Relaxed structures: CsKAgSb

In CsKAgSb, one Sb atom in 8 was replaced by Si, Ge or Bi. All runs used one cell of 32 atoms, in which the atoms and the lattice relaxed.

CsKAgSb (P21/m), relaxed in PBEsol:
{"group": "P2_1/m", "cell": {"a": 6.448, "b": 6.338, "c": 7.43, "beta": 106.42}, "sites": [["Ag", "2a", 0, 0, 0], ["Cs", "2e", 0.4434, 0.25, 0.8276], ["K", "2e", 0.1977, 0.75, 0.4912], ["Sb", "2e", 0.2215, 0.25, 0.2775]]}

Si substituting for Sb in CsKAgSb (P21/m), 1 in 8, spin-polarized, relaxed in HSE06:
32
Lattice="-4.5049 6.4952 -7.1962 4.5049 6.4952 7.1962 8.5996 0 -7.2631" pbc="T T T"
Sb 4.995 4.871 -12.466
K 4.427 8.143 -10.914
Cs 5.331 4.871 -8.517
Ag 2.052 6.514 -7.252
Ag 8.597 3.299 -7.153
Ag 8.597 6.443 -7.153
Ag -4.49 6.496 -7.173
Cs 5.323 1.603 -5.994
Cs 5.323 8.14 -5.994
Cs -1.212 8.116 -5.934
Si 9.414 4.871 -5.388
Sb 2.901 4.871 -5.276
K 2.338 1.621 -3.66
K 6.271 4.871 -3.684
K 2.338 8.122 -3.66
K 8.932 8.096 -3.718
K 6.28 11.367 -3.612
K -0.295 4.871 -3.532
Sb 5.694 1.648 -2.038
Sb 5.694 8.095 -2.038
Sb -0.845 1.647 -1.932
Sb -0.845 8.096 -1.932
Cs 3.203 4.871 -1.292
Cs 9.814 4.871 -1.346
Cs 3.264 11.367 -1.292
Ag 6.557 9.724 -0.056
Ag 6.534 3.269 -0.049
Ag 6.534 6.474 -0.049
Ag 0.015 9.742 0.023
Cs 3.292 8.122 1.262
Sb 7.392 4.871 1.951
K 4.166 4.871 3.657

Si substituting for Sb in CsKAgSb (P21/m), 1 in 8, spin-polarized, relaxed in PBEsol:
32
Lattice="-4.3812 6.3381 -7.0639 4.3812 6.3381 7.0639 8.4341 0 -7.1731" pbc="T T T"
Ag 4.065 6.333 -14.207
Sb 4.941 4.754 -12.241
K 4.369 7.959 -10.789
Cs 5.226 4.754 -8.363
Ag 8.427 3.212 -7.056
Ag 8.427 6.295 -7.056
Ag 2.03 6.362 -7.139
Ag 8.447 9.513 -7.143
Cs 5.229 1.563 -5.94
Cs -1.158 7.924 -5.866
Cs 5.229 7.944 -5.94
Si 9.242 4.754 -5.329
Sb 2.852 4.754 -5.171
K 8.75 7.886 -3.725
K 2.294 1.581 -3.636
K 6.166 4.754 -3.643
K 2.294 7.926 -3.636
K 6.157 11.092 -3.541
K -0.278 4.754 -3.43
Sb 5.571 1.612 -2.053
Sb 5.571 7.895 -2.053
Sb -0.83 1.602 -1.918
Sb -0.83 7.905 -1.918
Cs 3.141 4.754 -1.255
Cs 9.595 4.754 -1.325
Cs 3.188 11.092 -1.249
Ag 6.392 3.193 -0.069
Ag 6.392 6.314 -0.069
Ag 6.411 9.483 -0.075
Cs 3.224 7.921 1.198
Sb 7.234 4.754 1.927
K 4.043 4.754 3.593

Si substituting for Sb in CsKAgSb (P21/m), 1 in 8, spin-polarized, relaxed in r2SCAN:
32
Lattice="-4.3257 6.423 -7.2412 4.3257 6.423 7.2412 8.499 0 -7.4597" pbc="T T T"
Ag 4.186 6.424 -14.669
K 4.52 8.064 -11.165
Cs 5.26 4.817 -8.67
Ag 2.092 6.447 -7.382
Ag 8.512 9.633 -7.427
Ag 8.489 3.261 -7.323
Ag 8.489 6.373 -7.323
Cs 5.321 1.577 -6.166
Cs 5.321 8.058 -6.166
Cs -1.063 8.027 -6.033
Si 9.231 4.817 -5.544
Sb 2.83 4.817 -5.365
Sb 9.291 11.24 -5.415
K 8.846 7.993 -3.924
K 2.384 1.608 -3.787
K 6.149 4.817 -3.787
K 2.384 8.027 -3.787
K 6.127 11.24 -3.674
K -0.304 4.817 -3.525
Sb 5.664 1.639 -2.163
Sb 5.664 7.995 -2.163
Sb -0.734 1.635 -1.964
Sb -0.734 7.999 -1.964
Cs 9.572 4.817 -1.435
Cs 3.102 4.817 -1.328
Cs 3.151 11.24 -1.318
Ag 6.392 3.24 -0.128
Ag 6.392 6.394 -0.128
Ag 6.418 9.61 -0.141
Cs 3.263 8.03 1.208
Sb 7.137 4.817 1.924
K 3.957 4.817 3.701

Ge substituting for Sb in CsKAgSb (P21/m), 1 in 8, spin-polarized, relaxed in HSE06:
32
Lattice="-4.5121 6.499 -7.2061 4.5121 6.499 7.2061 8.6027 0 -7.2663" pbc="T T T"
K 4.42 8.134 -10.914
Cs 5.333 4.874 -8.525
Ag 2.051 6.517 -7.258
Ag 8.594 3.292 -7.178
Ag -4.498 6.504 -7.19
Ag 8.594 6.456 -7.178
Cs 5.33 1.606 -5.997
Cs 5.33 8.142 -5.997
Cs -1.22 8.117 -5.942
Sb 2.904 4.874 -5.283
Ge 9.439 4.874 -5.337
Sb 9.498 11.373 -5.281
K 2.339 1.622 -3.666
K 6.264 4.874 -3.669
K 2.339 8.127 -3.666
K 8.932 8.114 -3.708
K 6.279 11.373 -3.613
K -0.297 4.874 -3.543
Sb 5.694 1.647 -2.032
Sb 5.694 8.101 -2.032
Sb -0.85 1.643 -1.947
Sb -0.85 8.105 -1.947
Cs 3.201 4.874 -1.293
Cs 9.826 4.874 -1.336
Cs 3.269 11.373 -1.292
Ag 6.563 9.73 -0.052
Ag 6.54 3.269 -0.044
Ag 6.54 6.479 -0.044
Ag 0.014 9.744 0.016
Cs 3.293 8.131 1.265
Sb 7.403 4.874 1.952
K 4.189 4.874 3.673

Ge substituting for Sb in CsKAgSb (P21/m), 1 in 8, spin-polarized, relaxed in PBEsol:
32
Lattice="-4.3882 6.3417 -7.07 4.3882 6.3417 7.07 8.4364 0 -7.1721" pbc="T T T"
Ag 4.06 6.341 -14.219
Sb 4.932 4.756 -12.255
K 4.361 7.949 -10.783
Cs 5.229 4.756 -8.366
Ag 8.424 3.21 -7.074
Ag 8.424 6.302 -7.074
Ag 2.028 6.367 -7.141
Ag 8.448 9.513 -7.149
Cs 5.235 1.566 -5.941
Cs -1.166 7.927 -5.87
Cs 5.235 7.947 -5.941
Ge 9.27 4.756 -5.267
Sb 2.856 4.756 -5.176
K 8.749 7.905 -3.713
K 2.294 1.583 -3.641
K 6.159 4.756 -3.63
K 2.294 7.93 -3.641
K 6.156 11.098 -3.54
K -0.281 4.756 -3.443
Sb 5.568 1.612 -2.047
Sb 5.568 7.9 -2.047
Sb -0.834 1.603 -1.93
Sb -0.834 7.91 -1.93
Cs 3.136 4.756 -1.255
Cs 9.606 4.756 -1.316
Cs 3.193 11.098 -1.247
Ag 6.396 3.194 -0.065
Ag 6.396 6.318 -0.065
Ag 6.417 9.488 -0.071
Cs 3.222 7.927 1.2
Sb 7.245 4.756 1.928
K 4.068 4.756 3.61

Ge substituting for Sb in CsKAgSb (P21/m), 1 in 8, spin-polarized, relaxed in r2SCAN:
32
Lattice="-4.3342 6.4254 -7.2483 4.3342 6.4254 7.2483 8.4998 0 -7.4567" pbc="T T T"
Ag 4.178 6.431 -14.681
K 4.51 8.055 -11.159
Cs 5.259 4.819 -8.672
Ag 2.089 6.451 -7.383
Ag 8.512 9.632 -7.433
Ag 8.484 3.259 -7.338
Ag 8.484 6.379 -7.338
Cs 5.324 1.579 -6.165
Cs 5.324 8.059 -6.165
Cs -1.073 8.031 -6.038
Ge 9.26 4.819 -5.478
Sb 2.832 4.819 -5.37
Sb 9.288 11.244 -5.421
K 8.845 8.009 -3.911
K 2.383 1.609 -3.791
K 6.146 4.819 -3.777
K 2.383 8.029 -3.791
K 6.126 11.244 -3.672
K -0.308 4.819 -3.538
Sb 5.661 1.639 -2.156
Sb 5.661 7.999 -2.156
Sb -0.739 1.637 -1.974
Sb -0.739 8.001 -1.974
Cs 9.581 4.819 -1.424
Cs 3.098 4.819 -1.327
Cs 3.158 11.244 -1.315
Ag 6.396 3.241 -0.123
Ag 6.396 6.397 -0.123
Ag 6.423 9.612 -0.135
Cs 3.261 8.032 1.211
Sb 7.148 4.819 1.927
K 3.98 4.819 3.719

Bi substituting for Sb in CsKAgSb (P21/m), 1 in 8, relaxed in HSE06:
32
Lattice="-4.5389 6.509 -7.2363 4.5389 6.509 7.2363 8.6654 0 -7.3037" pbc="T T T"
K 4.411 8.107 -10.926
Sb 1.181 8.13 -9.24
Cs 5.36 4.882 -8.56
Ag 2.065 3.257 -7.264
Ag 2.065 6.506 -7.264
Ag 2.067 9.758 -7.265
Cs 5.39 1.635 -5.999
Cs -1.231 8.12 -5.976
Cs 5.39 8.128 -5.999
Sb 2.942 4.882 -5.285
Bi 9.541 4.882 -5.288
Sb 9.529 11.391 -5.334
K 2.361 1.628 -3.683
K 2.361 8.136 -3.683
K 8.95 8.166 -3.69
K -0.295 4.882 -3.596
K 6.28 4.882 -3.592
K 6.3 11.391 -3.625
Sb 5.72 8.142 -2.004
Sb -0.883 8.155 -2.009
Cs 3.291 4.882 -1.294
Cs 9.904 4.882 -1.311
Cs 3.294 11.391 -1.299
Ag -0.009 3.239 -0.043
Ag -0.009 6.525 -0.043
Ag 6.606 6.514 -0.029
Ag -0.002 9.762 -0.013
Cs 3.308 8.153 1.261
Sb 7.494 4.882 1.94
K 4.282 4.882 3.647
Sb 3.656 8.118 5.227
Ag 4.537 6.51 7.223

Bi substituting for Sb in CsKAgSb (P21/m), 1 in 8, relaxed in PBEsol:
32
Lattice="-4.4151 6.3515 -7.1038 4.4151 6.3515 7.1038 8.5003 0 -7.2139" pbc="T T T"
K 4.348 7.908 -10.791
Sb 1.173 7.933 -9.12
Cs 5.266 4.764 -8.41
Ag 2.045 3.18 -7.154
Ag 2.045 6.347 -7.154
Ag 2.046 9.521 -7.154
Cs 5.3 1.597 -5.951
Cs 5.3 7.93 -5.951
Cs -1.177 7.923 -5.905
Sb 9.349 11.115 -5.255
Sb 2.909 4.764 -5.183
Bi 9.36 4.764 -5.2
K 2.32 1.588 -3.661
K 2.32 7.939 -3.661
K 8.763 7.971 -3.687
K 6.176 11.115 -3.557
K -0.275 4.764 -3.51
K 6.154 4.764 -3.519
Sb 5.588 7.946 -2.016
Sb -0.867 7.954 -2.002
Cs 3.213 4.764 -1.253
Cs 9.686 4.764 -1.291
Cs 3.217 11.115 -1.26
Ag 6.461 6.358 -0.05
Ag -0.008 3.162 -0.042
Ag -0.008 6.365 -0.042
Ag -0.001 9.523 -0.014
Cs 3.238 7.956 1.198
Sb 7.335 4.764 1.909
K 4.18 4.764 3.603
Sb 3.548 7.925 5.102
Ag 4.414 6.356 7.09

Bi substituting for Sb in CsKAgSb (P21/m), 1 in 8, relaxed in r2SCAN:
32
Lattice="-4.364 6.4343 -7.2845 4.364 6.4343 7.2845 8.564 0 -7.4982" pbc="T T T"
K 4.495 8.012 -11.173
Sb 1.319 8.035 -9.405
Cs 5.288 4.826 -8.704
Ag 2.102 3.221 -7.385
Ag 2.102 6.43 -7.385
Ag 2.105 9.644 -7.387
Cs 5.395 1.617 -6.17
Cs 5.395 8.034 -6.17
Cs -1.087 8.027 -6.073
Sb 9.326 11.26 -5.489
Sb 2.877 4.826 -5.362
Bi 9.334 4.826 -5.436
K 8.859 8.074 -3.888
K 2.408 1.609 -3.809
K 2.408 8.042 -3.809
K 6.129 4.826 -3.655
K 6.152 11.26 -3.694
K -0.308 4.826 -3.594
Sb -0.779 1.593 -2.053
Sb -0.779 8.058 -2.053
Sb 5.683 8.051 -2.12
Cs 9.659 4.826 -1.408
Cs 3.183 4.826 -1.315
Cs 3.186 11.26 -1.325
Ag 6.469 6.442 -0.103
Ag -0.007 3.204 -0.043
Ag -0.007 6.448 -0.043
Ag -0.001 9.648 -0.015
Cs 3.277 8.058 1.211
Sb 7.254 4.826 1.908
K 4.097 4.826 3.7
Ag 4.363 6.438 7.27
